Relaxed structures: CaYO2Cl

In CaYO2Cl, one Cl atom in 6 was replaced by S, Br or I. All runs used one cell of 30 atoms, in which the atoms and the lattice relaxed.

CaYO2Cl (C2/m), relaxed in PBEsol:
{"group": "C2/m", "cell": {"a": 12.093, "b": 3.94, "c": 7.835, "beta": 97.82}, "sites": [["Ca", "4i", 0.0968, 0, 0.2967], ["Cl", "4i", 0.1483, 0, 0.6506], ["O", "4i", 0.0389, 0.5, 0.1827], ["O", "4i", 0.1813, 0, 0.0637], ["Y", "4i", 0.1334, 0.5, 0.9517]]}

CaYO2Cl (C2/m), relaxed in r2SCAN:
{"group": "C2/m", "cell": {"a": 12.13, "b": 3.97, "c": 7.93, "beta": 98.19}, "sites": [["Ca", "4i", 0.0991, 0, 0.2961], ["Cl", "4i", 0.1501, 0, 0.6489], ["O", "4i", 0.0393, 0.5, 0.1827], ["O", "4i", 0.181, 0, 0.062], ["Y", "4i", 0.1333, 0.5, 0.9521]]}

CaYO2Cl (C2/m), relaxed in HISS:
{"group": "C2/m", "cell": {"a": 12.104, "b": 3.974, "c": 7.919, "beta": 98.21}, "sites": [["Ca", "4i", 0.0977, 0, 0.2949], ["Cl", "4i", 0.1488, 0, 0.6477], ["O", "4i", 0.0388, 0.5, 0.1814], ["O", "4i", 0.1811, 0, 0.0612], ["Y", "4i", 0.1336, 0.5, 0.9532]]}

S substituting for Cl in CaYO2Cl (C2/m), 1 in 6, spin-polarized, relaxed in HSE06:
30
Lattice="1.2509 0 -7.9131 6.0648 -5.9543 0.1005 -6.0648 -5.9543 -0.1005" pbc="T T T"
Y -0.432 -9.919 -7.588
Y -0.425 -5.954 -7.577
Y -0.432 -1.99 -7.588
O 3.37 -7.944 -7.386
O -2.686 -5.954 -7.444
O 3.37 -3.965 -7.386
O 1.476 -9.919 -6.484
O 1.491 -5.954 -6.479
O 1.476 -1.99 -6.484
Ca -4.05 -5.954 -5.682
Ca 2.06 -7.938 -5.565
Ca 2.06 -3.971 -5.565
Cl -0.956 -7.956 -5.144
Cl -0.956 -3.953 -5.144
Cl 5.011 -5.954 -5.048
S -3.82 -5.954 -2.88
Cl 2.262 -8.027 -2.784
Cl 2.262 -3.882 -2.784
Ca -0.813 -7.93 -2.35
Ca -0.813 -3.979 -2.35
Ca 5.28 -5.954 -2.252
O -0.233 -9.916 -1.431
O -0.216 -5.954 -1.433
O -0.233 -1.992 -1.431
O -2.125 -7.933 -0.531
O -2.125 -3.976 -0.531
O 3.944 -5.954 -0.434
Y 1.67 -9.934 -0.311
Y 1.678 -5.954 -0.319
Y 1.67 -1.974 -0.311

S substituting for Cl in CaYO2Cl (C2/m), 1 in 6, spin-polarized, relaxed in PBEsol:
30
Lattice="1.2587 0 -7.7488 6.0403 -5.894 0.0885 -6.0403 -5.894 -0.0885" pbc="T T T"
Y -0.417 -9.825 -7.387
Y -0.404 -5.894 -7.391
Y -0.417 -1.963 -7.387
O -2.654 -5.894 -7.266
O 3.368 -7.864 -7.239
O 3.368 -3.924 -7.239
O 1.511 -9.836 -6.329
O 1.518 -5.894 -6.333
O 1.511 -1.952 -6.329
Ca -3.93 -5.894 -5.478
Ca 2.086 -7.866 -5.437
Ca 2.086 -3.922 -5.437
Cl -0.945 -7.876 -5.092
Cl -0.945 -3.912 -5.092
Cl 5.054 -5.894 -4.984
Cl 2.255 -7.841 -2.686
S -3.757 -5.894 -2.652
Cl 2.255 -3.947 -2.686
Ca -0.878 -7.841 -2.342
Ca -0.878 -3.947 -2.342
Ca 5.213 -5.894 -2.232
O -0.275 -9.804 -1.432
O -0.259 -5.894 -1.432
O -0.275 -1.984 -1.432
O -2.115 -7.858 -0.519
O -2.115 -3.93 -0.519
Y 1.662 -9.842 -0.37
Y 1.665 -5.894 -0.368
O 3.931 -5.894 -0.429
Y 1.662 -1.946 -0.37

S substituting for Cl in CaYO2Cl (C2/m), 1 in 6, spin-polarized, relaxed in r2SCAN:
30
Lattice="1.2516 0 -7.8814 6.0704 -5.9373 0.1004 -6.0704 -5.9373 -0.1004" pbc="T T T"
Y -0.433 -9.891 -7.541
Y -0.424 -5.937 -7.529
Y -0.433 -1.983 -7.541
O 3.373 -7.921 -7.355
O -2.685 -5.937 -7.395
O 3.373 -3.954 -7.355
O 1.483 -9.891 -6.443
O 1.502 -5.937 -6.443
O 1.483 -1.984 -6.443
Ca -4.037 -5.937 -5.633
Ca 2.086 -7.914 -5.529
Ca 2.086 -3.961 -5.529
Cl -0.969 -7.938 -5.149
Cl 5 -5.937 -5.054
Cl -0.969 -3.937 -5.149
Cl 2.28 -7.986 -2.75
S -3.834 -5.937 -2.829
Cl 2.28 -3.889 -2.75
Ca -0.84 -7.904 -2.36
Ca -0.84 -3.971 -2.36
Ca 5.276 -5.937 -2.261
O -0.241 -9.882 -1.44
O -0.226 -5.937 -1.442
O -0.241 -1.993 -1.44
O -2.127 -7.91 -0.535
O -2.127 -3.965 -0.535
O 3.954 -5.937 -0.439
Y 1.672 -9.911 -0.323
Y 1.681 -5.937 -0.342
Y 1.672 -1.964 -0.323

S substituting for Cl in CaYO2Cl (C2/m), 1 in 6, spin-polarized, relaxed in HISS:
30
Lattice="1.2541 0 -7.8853 6.0552 -5.9475 0.0962 -6.0552 -5.9475 -0.0962" pbc="T T T"
Y -0.428 -9.906 -7.554
Y -0.428 -1.989 -7.554
Y -0.422 -5.947 -7.546
O 3.371 -7.933 -7.361
O -2.678 -5.947 -7.423
O 3.371 -3.962 -7.361
O 1.481 -9.905 -6.458
O 1.494 -5.947 -6.453
O 1.481 -1.99 -6.458
Ca -4.037 -5.947 -5.662
Ca 2.065 -7.928 -5.541
Ca 2.065 -3.967 -5.541
Cl -0.952 -7.948 -5.135
Cl -0.952 -3.947 -5.135
Cl 5.015 -5.947 -5.042
S -3.796 -5.947 -2.872
Cl 2.26 -8.012 -2.762
Cl 2.26 -3.883 -2.762
Ca -0.815 -7.922 -2.344
Ca -0.815 -3.972 -2.344
Ca 5.265 -5.947 -2.249
O -0.235 -9.906 -1.428
O -0.219 -5.947 -1.429
O -0.235 -1.989 -1.428
O -2.125 -7.924 -0.526
O -2.125 -3.971 -0.526
O 3.937 -5.947 -0.432
Y 1.667 -9.919 -0.313
Y 1.676 -5.947 -0.324
Y 1.667 -1.976 -0.313

Br substituting for Cl in CaYO2Cl (C2/m), 1 in 6, relaxed in HSE06:
30
Lattice="1.2632 0 -7.9137 6.0589 -5.9737 0.0901 -6.0589 -5.9737 -0.0901" pbc="T T T"
Y -0.42 -9.951 -7.573
Y -0.418 -5.974 -7.569
Y -0.42 -1.996 -7.573
O -2.69 -5.974 -7.499
O 3.373 -7.963 -7.389
O 3.373 -3.984 -7.389
O 1.501 -9.946 -6.495
O 1.5 -5.974 -6.475
O 1.501 -2.001 -6.495
Ca -4.023 -5.974 -5.721
Ca 2.064 -7.964 -5.567
Ca 2.064 -3.983 -5.567
Cl -0.947 -7.986 -5.14
Cl -0.947 -3.962 -5.14
Cl 5.095 -5.974 -5.044
Br -3.646 -5.974 -2.884
Cl 2.269 -7.946 -2.772
Cl 2.269 -4.002 -2.772
Ca -0.838 -7.958 -2.339
Ca -0.838 -3.989 -2.339
Ca 5.186 -5.974 -2.247
O -0.25 -9.96 -1.44
O -0.246 -5.974 -1.421
O -0.25 -1.987 -1.44
O -2.121 -7.968 -0.502
O -2.121 -3.98 -0.502
O 3.934 -5.974 -0.409
Y 1.665 -9.945 -0.337
Y 1.665 -5.974 -0.326
Y 1.665 -2.002 -0.337

Br substituting for Cl in CaYO2Cl (C2/m), 1 in 6, relaxed in PBEsol:
30
Lattice="1.2263 0 -7.8002 6.0419 -5.9143 0.1144 -6.0419 -5.9143 -0.1144" pbc="T T T"
Y -0.451 -9.854 -7.454
Y -0.451 -1.975 -7.454
O -2.716 -5.914 -7.397
Y -0.452 -5.914 -7.449
O 3.334 -7.881 -7.254
O 3.334 -3.947 -7.254
O 1.47 -9.845 -6.386
O 1.468 -5.914 -6.365
O 1.47 -1.984 -6.386
Ca -4.042 -5.914 -5.644
Ca 2.026 -7.884 -5.463
Ca 2.026 -3.944 -5.463
Cl -0.964 -7.902 -5.106
Cl -0.964 -3.927 -5.106
Cl 5.066 -5.914 -4.988
Br -3.636 -5.914 -2.838
Cl 2.233 -7.867 -2.688
Cl 2.233 -3.962 -2.688
Ca -0.837 -7.878 -2.328
Ca -0.837 -3.951 -2.328
Ca 5.177 -5.914 -2.213
O -0.254 -9.862 -1.437
O -0.254 -5.914 -1.415
O -0.254 -1.967 -1.437
O -2.117 -7.89 -0.52
O -2.117 -3.939 -0.52
O 3.921 -5.914 -0.407
Y 1.662 -9.842 -0.342
Y 1.661 -5.914 -0.332
Y 1.662 -1.986 -0.342

Br substituting for Cl in CaYO2Cl (C2/m), 1 in 6, relaxed in r2SCAN:
30
Lattice="1.2655 0 -7.8936 6.0629 -5.9597 0.0887 -6.0629 -5.9597 -0.0887" pbc="T T T"
Y -0.418 -9.928 -7.54
O -2.692 -5.96 -7.477
Y -0.417 -5.96 -7.534
Y -0.418 -1.992 -7.54
O 3.376 -7.944 -7.365
O 3.376 -3.976 -7.365
O 1.51 -9.921 -6.466
O 1.51 -1.998 -6.466
O 1.51 -5.96 -6.445
Ca -4.008 -5.96 -5.695
Ca 2.088 -7.945 -5.538
Ca 2.088 -3.975 -5.538
Cl -0.96 -7.966 -5.147
Cl 5.082 -5.96 -5.054
Cl -0.96 -3.954 -5.147
Br -3.641 -5.96 -2.866
Cl 2.288 -7.924 -2.743
Cl 2.288 -3.995 -2.743
Ca -0.857 -7.939 -2.346
Ca 5.169 -5.96 -2.257
Ca -0.857 -3.98 -2.346
O -0.257 -9.936 -1.45
O -0.253 -5.96 -1.43
O -0.257 -1.983 -1.45
O -2.122 -7.949 -0.505
O -2.122 -3.971 -0.505
O 3.938 -5.96 -0.412
Y 1.666 -9.92 -0.349
Y 1.667 -5.96 -0.339
Y 1.666 -1.999 -0.349

Br substituting for Cl in CaYO2Cl (C2/m), 1 in 6, relaxed in HISS:
30
Lattice="1.2633 0 -7.8828 6.0492 -5.9652 0.0881 -6.0492 -5.9652 -0.0881" pbc="T T T"
Y -0.418 -9.937 -7.538
O -2.684 -5.965 -7.473
Y -0.418 -5.965 -7.534
Y -0.418 -1.993 -7.538
O 3.371 -7.951 -7.361
O 3.371 -3.979 -7.361
O 1.502 -9.932 -6.466
O 1.502 -1.999 -6.466
O 1.501 -5.965 -6.446
Ca -4.011 -5.965 -5.694
Ca 2.066 -7.953 -5.541
Ca 2.066 -3.977 -5.541
Cl -0.946 -7.973 -5.13
Cl -0.946 -3.957 -5.13
Cl 5.088 -5.965 -5.036
Br -3.635 -5.965 -2.866
Cl 2.265 -7.934 -2.749
Cl 2.265 -3.996 -2.749
Ca -0.839 -7.946 -2.334
Ca -0.839 -3.984 -2.334
Ca 5.175 -5.965 -2.245
O -0.251 -9.946 -1.438
O -0.247 -5.965 -1.418
O -0.251 -1.985 -1.438
O -2.119 -7.956 -0.498
O -2.119 -3.974 -0.498
O 3.927 -5.965 -0.407
Y 1.665 -9.93 -0.341
Y 1.665 -5.965 -0.33
Y 1.665 -2 -0.341

I substituting for Cl in CaYO2Cl (C2/m), 1 in 6, relaxed in HSE06:
30
Lattice="1.2424 0 -7.9942 6.0715 -5.9926 0.1098 -6.0715 -5.9926 -0.1098" pbc="T T T"
Y -0.452 -9.97 -7.663
Y -0.452 -2.016 -7.663
O -2.731 -5.993 -7.602
Y -0.444 -5.993 -7.645
O 3.354 -7.989 -7.453
O 3.354 -3.996 -7.453
O 1.469 -9.959 -6.592
O 1.469 -2.026 -6.592
O 1.477 -5.993 -6.541
Ca -4.149 -5.993 -5.901
Ca 2.032 -7.988 -5.625
Ca 2.032 -3.997 -5.625
Cl -0.909 -8.043 -5.185
Cl -0.909 -3.942 -5.185
Cl 5.078 -5.993 -5.069
I -3.565 -5.993 -2.984
Cl 2.256 -7.94 -2.791
Cl 2.256 -4.046 -2.791
Ca -0.81 -7.979 -2.344
Ca -0.81 -4.006 -2.344
Ca 5.157 -5.993 -2.235
O -0.256 -9.995 -1.446
O -0.238 -5.993 -1.399
O -0.256 -1.99 -1.446
O -2.127 -7.989 -0.503
O -2.127 -3.996 -0.503
O 3.942 -5.993 -0.375
Y 1.663 -9.966 -0.329
Y 1.668 -5.993 -0.298
Y 1.663 -2.019 -0.329

I substituting for Cl in CaYO2Cl (C2/m), 1 in 6, relaxed in PBEsol:
30
Lattice="1.2048 0 -7.8755 6.0554 -5.932 0.1343 -6.0554 -5.932 -0.1343" pbc="T T T"
Y -0.485 -9.871 -7.537
O -2.758 -5.932 -7.5
Y -0.48 -5.932 -7.516
Y -0.485 -1.993 -7.537
O 3.315 -7.904 -7.31
O 3.315 -3.96 -7.31
O 1.438 -9.853 -6.479
O 1.438 -2.011 -6.479
O 1.444 -5.932 -6.425
Ca -4.169 -5.932 -5.823
Ca 1.996 -7.906 -5.516
Ca 1.996 -3.958 -5.516
Cl -0.933 -7.955 -5.149
Cl -0.933 -3.909 -5.149
Cl 5.05 -5.932 -5.012
I -3.543 -5.932 -2.945
Cl 2.219 -7.862 -2.702
Cl 2.219 -4.002 -2.702
Ca -0.814 -7.897 -2.33
Ca -0.814 -3.967 -2.33
Ca 5.154 -5.932 -2.199
O -0.259 -9.895 -1.442
O -0.249 -5.932 -1.392
O -0.259 -1.969 -1.442
O -2.123 -7.911 -0.52
O -2.123 -3.953 -0.52
O 3.929 -5.932 -0.374
Y 1.66 -9.858 -0.334
Y 1.664 -5.932 -0.306
Y 1.66 -2.006 -0.334

I substituting for Cl in CaYO2Cl (C2/m), 1 in 6, relaxed in r2SCAN:
30
Lattice="1.2421 0 -7.969 6.0792 -5.9818 0.1108 -6.0792 -5.9818 -0.1108" pbc="T T T"
Y -0.455 -9.95 -7.625
O -2.738 -5.982 -7.576
Y -0.447 -5.982 -7.602
Y -0.455 -2.014 -7.625
O 3.357 -7.974 -7.421
O 3.357 -3.99 -7.421
O 1.475 -9.935 -6.56
O 1.475 -2.028 -6.56
O 1.485 -5.982 -6.505
Ca -4.154 -5.982 -5.882
Ca 2.053 -7.973 -5.591
Ca 2.053 -3.991 -5.591
Cl -0.917 -8.029 -5.191
Cl -0.917 -3.935 -5.191
Cl 5.063 -5.982 -5.079
I -3.572 -5.982 -2.977
Cl 2.272 -7.919 -2.754
Cl 2.272 -4.045 -2.754
Ca -0.824 -7.964 -2.348
Ca -0.824 -4 -2.348
Ca 5.147 -5.982 -2.241
O -0.262 -9.976 -1.454
O -0.262 -1.988 -1.454
O -0.244 -5.982 -1.404
O -2.129 -7.973 -0.509
O -2.129 -3.99 -0.509
O 3.951 -5.982 -0.375
Y 1.664 -9.945 -0.34
Y 1.672 -5.982 -0.31
Y 1.664 -2.019 -0.34

I substituting for Cl in CaYO2Cl (C2/m), 1 in 6, relaxed in HISS:
30
Lattice="1.241 0 -7.9635 6.0631 -5.9841 0.1091 -6.0631 -5.9841 -0.1091" pbc="T T T"
Y -0.453 -9.955 -7.628
O -2.726 -5.984 -7.578
Y -0.446 -5.984 -7.608
Y -0.453 -2.013 -7.628
O 3.351 -7.977 -7.424
O 3.351 -3.991 -7.424
O 1.469 -9.944 -6.564
O 1.469 -2.025 -6.564
O 1.476 -5.984 -6.511
Ca -4.143 -5.984 -5.88
Ca 2.033 -7.977 -5.598
Ca 2.033 -3.991 -5.598
Cl -0.909 -8.031 -5.176
Cl -0.909 -3.937 -5.176
Cl 5.07 -5.984 -5.061
I -3.556 -5.984 -2.974
Cl 2.251 -7.928 -2.766
Cl 2.251 -4.04 -2.766
Ca -0.81 -7.967 -2.338
Ca -0.81 -4.001 -2.338
Ca 5.149 -5.984 -2.231
O -0.256 -9.981 -1.443
O -0.239 -5.984 -1.395
O -0.256 -1.987 -1.443
O -2.125 -7.978 -0.501
O -2.125 -3.991 -0.501
O 3.936 -5.984 -0.371
Y 1.663 -9.95 -0.333
Y 1.668 -5.984 -0.301
Y 1.663 -2.018 -0.333
